Computed properties of HfMgTi2As2 (I4mm)

HfMgTi2As2 was modelled from HfZrTi2Bi2 (I4mm) by replacing Zr by Mg, then replacing Bi by As.

How was it computed?
Structure relaxed by r2SCAN in the program VASP. Also run on that structure: revTPSS (VASP). Relaxed separately: PBEsol (VASP) and the machine-learned potential SevenNet-0.

Computing times, on virtual CPUs of a shared Intel Xeon server
Method | k-points | One run
r2SCAN (VASP) | 8×8×8 | not given
PBEsol (VASP) | 8×8×8 | not given
revTPSS (VASP) | 8×8×8 | not given
mTASK (VASP) | 8×8×8 | not given
HSE06 (VASP) | 5×5×5 | not given
HSEsol (VASP) | 5×5×5 | not given
SevenNet-0 | n/a | under 1 s on 1 CPU
PBEsol+DMFT (w2dynamics) | 10×10×10 | 7.2 min on 8 CPUs
One run is the wall time to compute the 6-atom cell from scratch, at fixed geometry with those k-points, plus any analysis of its bands, orbitals and charges, which differs between methods. DMFT's k-points and times are for primitive cells, which can have fewer atoms, and one run covers its bands and all the iterations of its loop.

The density of states is a broadened average over interpolated bands, and can be 20% or more from the value at the Fermi level itself. A review of the runs doubts the density of states, as the average over energy may be far from the value at the Fermi level itself, and can even change the other way.

Where are the atoms?
Tetragonal, I4mm (No. 107), with a = 3.881 Å, c = 14.054 Å
Ti 4b (0, 1/2, 0.3215)
Mg 2a (0, 0, 0.6486)
Hf 2a (0, 0, 0.9911)
As 2a (0, 0, 0.4522), 2a (0, 0, 0.1853)

What is known of its stability?
At 0 K, PBEsol finds no imaginary vibration at the zone centre.

What does the calculation predict?
Property | Method and value
Formation energy (eV/atom) | r2SCAN gives −0.743, PBEsol gives −0.699, SevenNet-0 gives −0.751
Volume per atom (Å³) | r2SCAN gives 17.64, PBEsol gives 17.24, SevenNet-0 gives 17.16
Bulk modulus (GPa) | r2SCAN gives 114, PBEsol gives 115, SevenNet-0 gives 124
Density of states at E_F (states/eV per atom) | r2SCAN gives 0.86, PBEsol gives 0.97, revTPSS gives 0.93
Shear modulus (GPa) | r2SCAN gives 48, PBEsol gives 43, SevenNet-0 gives 23
Debye temperature from elasticity (K) | r2SCAN gives 335, PBEsol gives 317, SevenNet-0 gives 236
Highest phonon at Γ (cm⁻¹) | PBEsol gives 300, SevenNet-0 gives 268

It has no band gap in r2SCAN, and the states at the Fermi level are mainly Ti d and Hf d. Dynamical mean-field theory (PBEsol+DMFT in w2dynamics; U = 3.7 eV and J = 0.57 eV on Ti d; a static U of 2 eV on As p) describes the paramagnet at 600 K. Such results depend on U and J, and some true Mott insulators stay metals. The paramagnet is a Fermi liquid. It has a mass enhancement of 1.2 and no large unscreened d moment.